Relaxed structures: Ba2SrTi3O9

Hydrostatic pressure was applied to Ba2SrTi3O9. The atoms and the lattice relaxed at each pressure.

Ba2SrTi3O9 (Cmmm), unstable to distortion according to a learned potential, relaxed in PBE (CP2K):
{"group": "Cmmm", "cell": {"a": 5.676, "b": 17.005, "c": 4.009}, "sites": [["Ba", "4j", 0, 0.1669, 0.5], ["O", "2d", 0, 0, 0.5], ["O", "4e", 0.25, 0.25, 0], ["O", "4j", 0, 0.3368, 0.5], ["O", "8p", 0.2463, 0.4185, 0], ["Sr", "2c", 0, 0.5, 0.5], ["Ti", "2a", 0, 0, 0], ["Ti", "4i", 0, 0.3353, 0]]}

Ba2SrTi3O9 (Cmmm), at 5 GPa, relaxed in r2SCAN (VASP):
{"group": "Cmmm", "cell": {"a": 5.57, "b": 16.692, "c": 3.935}, "sites": [["Ba", "4j", 0, 0.1668, 0.5], ["O", "2d", 0, 0, 0.5], ["O", "4e", 0.25, 0.25, 0], ["O", "4j", 0, 0.3365, 0.5], ["O", "8p", 0.2463, 0.4184, 0], ["Sr", "2c", 0, 0.5, 0.5], ["Ti", "2a", 0, 0, 0], ["Ti", "4i", 0, 0.335, 0]]}

Ba2SrTi3O9 (Cmmm), at 5 GPa, relaxed in PBE (CP2K):
{"group": "Cmmm", "cell": {"a": 5.622, "b": 16.842, "c": 3.971}, "sites": [["Ba", "4j", 0, 0.1669, 0.5], ["O", "2d", 0, 0, 0.5], ["O", "4e", 0.25, 0.25, 0], ["O", "4j", 0, 0.3368, 0.5], ["O", "8p", 0.2461, 0.4185, 0], ["Sr", "2c", 0, 0.5, 0.5], ["Ti", "2a", 0, 0, 0], ["Ti", "4i", 0, 0.3352, 0]]}

Ba2SrTi3O9 (Cmmm), at 10 GPa, relaxed in r2SCAN (VASP):
{"group": "Cmmm", "cell": {"a": 5.527, "b": 16.563, "c": 3.904}, "sites": [["Ba", "4j", 0, 0.1667, 0.5], ["O", "2d", 0, 0, 0.5], ["O", "4e", 0.25, 0.25, 0], ["O", "4j", 0, 0.3366, 0.5], ["O", "8p", 0.2461, 0.4185, 0], ["Sr", "2c", 0, 0.5, 0.5], ["Ti", "2a", 0, 0, 0], ["Ti", "4i", 0, 0.335, 0]]}

Ba2SrTi3O9 (Cmmm), at 10 GPa, relaxed in PBE (CP2K):
{"group": "Cmmm", "cell": {"a": 5.574, "b": 16.699, "c": 3.937}, "sites": [["Ba", "4j", 0, 0.1668, 0.5], ["O", "2d", 0, 0, 0.5], ["O", "4e", 0.25, 0.25, 0], ["O", "4j", 0, 0.3369, 0.5], ["O", "8p", 0.2459, 0.4186, 0], ["Sr", "2c", 0, 0.5, 0.5], ["Ti", "2a", 0, 0, 0], ["Ti", "4i", 0, 0.3352, 0]]}

Ba2SrTi3O9 (Cmmm), at 20 GPa, relaxed in r2SCAN (VASP):
{"group": "Cmmm", "cell": {"a": 5.453, "b": 16.34, "c": 3.852}, "sites": [["Ba", "4j", 0, 0.1666, 0.5], ["O", "2d", 0, 0, 0.5], ["O", "4e", 0.25, 0.25, 0], ["O", "4j", 0, 0.3366, 0.5], ["O", "8p", 0.2458, 0.4186, 0], ["Sr", "2c", 0, 0.5, 0.5], ["Ti", "2a", 0, 0, 0], ["Ti", "4i", 0, 0.3349, 0]]}

Ba2SrTi3O9 (Cmmm), at 20 GPa, relaxed in PBEsol (VASP):
{"group": "Cmmm", "cell": {"a": 5.42, "b": 16.242, "c": 3.829}, "sites": [["Ba", "4j", 0, 0.1666, 0.5], ["O", "2d", 0, 0, 0.5], ["O", "4e", 0.25, 0.25, 0], ["O", "4j", 0, 0.3365, 0.5], ["O", "8p", 0.2461, 0.4185, 0], ["Sr", "2c", 0, 0.5, 0.5], ["Ti", "2a", 0, 0, 0], ["Ti", "4i", 0, 0.3347, 0]]}

Ba2SrTi3O9 (Cmmm), at 20 GPa, relaxed in PBE (CP2K):
{"group": "Cmmm", "cell": {"a": 5.493, "b": 16.455, "c": 3.88}, "sites": [["Ba", "4j", 0, 0.1667, 0.5], ["O", "2d", 0, 0, 0.5], ["O", "4e", 0.25, 0.25, 0], ["O", "4j", 0, 0.3369, 0.5], ["O", "8p", 0.2455, 0.4187, 0], ["Sr", "2c", 0, 0.5, 0.5], ["Ti", "2a", 0, 0, 0], ["Ti", "4i", 0, 0.3351, 0]]}
